Trigonal AlSnSbTe4 from first principles

AlSnSbTe4 was derived from ScSnSbTe4 (R3m; itself made from SnSb2Te4 by substitution) by replacing Sc by Al.

How was it computed?
We optimised the atoms and lattice with plane-wave r2SCAN+rVV10 in our DFT code, keeping the symmetry. For comparison we relaxed it with rVV10 (our DFT code) and optPBE-vdW (VASP).

Computing times, on virtual CPUs of a shared AMD EPYC server
Method | k-points | One run
r2SCAN+rVV10 (our DFT code) | 10×10×10 | 2.6 min on 2 CPUs
r2SCAN+rVV10 (VASP) | 10×10×10 | not given
rVV10 (our DFT code) | 10×10×10 | 2.9 min on 1 CPU
optPBE-vdW (VASP) | 10×10×10 | not given
r2SCAN (VASP) | 10×10×10 | not given
HSE06 (our DFT code) | 10×10×10 | 2.6 min on 16 CPUs
One run is the wall time to compute the 7-atom cell from scratch, at fixed geometry with those k-points, plus any analysis of its bands, orbitals and charges, which differs between methods.

optPBE-vdW is a nonlocal van der Waals functional whose exchange was fitted to molecular dimers. The density of states is a broadened average over interpolated bands, and can be 20% or more from the value at the Fermi level itself.

Where are the atoms?
The crystal is trigonal (R3m). Its primitive cell in JSON:
{"lattice_angstrom": [[0.0, 0.0, -4.212], [0.0, 3.6477, -2.106], [13.8437, 1.2159, 2.106]], "species": ["Al", "Sn", "Sb", "Te", "Te", "Te", "Te"], "fractional": [[0.8513, 0.5744, 0.2769], [0.0041, 0.9979, 0.0062], [0.1473, 0.4263, 0.721], [0.2491, 0.8755, 0.3736], [0.7325, 0.1338, 0.5987], [0.581, 0.7095, 0.8715], [0.4347, 0.2827, 0.152]]}

What does the calculation predict?
Property | Method and value
Formation energy (eV/atom) | r2SCAN+rVV10 gives −0.261, rVV10 gives −0.223, optPBE-vdW gives −0.252
Volume per atom (Å³) | r2SCAN+rVV10 gives 30.39, rVV10 gives 31.74, optPBE-vdW gives 31.95
Density of states at E_F (states/eV per atom) | r2SCAN+rVV10 gives 0.08, rVV10 gives 0.10, optPBE-vdW gives 0.07

It has no band gap in r2SCAN+rVV10. It has none in HSE06 either.